Relaxed structures: MgZrO3

In MgZrO3, every Mg atom was replaced by Ge, Sr or Ba. Each began in the structure of MgZrO3, and the atoms and the lattice relaxed within its symmetry.

MgZrO3 (Amm2), relaxed in LDA (Quantum ESPRESSO):
{"group": "Amm2", "cell": {"a": 3.85, "b": 5.615, "c": 6.348}, "sites": [["Mg", "2a", 0, 0, 0.8763], ["O", "2a", 0, 0, 0.5767], ["O", "4e", 0.5, 0.2184, 0.8231], ["Zr", "2b", 0.5, 0, 0.5078]]}

GeZrO3 (Amm2), unstable to distortion according to a learned potential, relaxed in LDA (Quantum ESPRESSO):
{"group": "Amm2", "cell": {"a": 3.948, "b": 5.756, "c": 5.999}, "sites": [["Ge", "2a", 0, 0, 0.9024], ["O", "2a", 0, 0, 0.5898], ["O", "4e", 0.5, 0.2242, 0.8063], ["Zr", "2b", 0.5, 0, 0.5022]]}

SrZrO3 (Amm2), unstable to distortion according to a learned potential, relaxed in LDA (Quantum ESPRESSO):
{"group": "Amm2", "cell": {"a": 4.086, "b": 5.778, "c": 5.856}, "sites": [["O", "2a", 0, 0, 0.5427], ["O", "4e", 0.5, 0.2376, 0.7868], ["Sr", "2a", 0, 0, 0.9781], ["Zr", "2b", 0.5, 0, 0.5125]]}
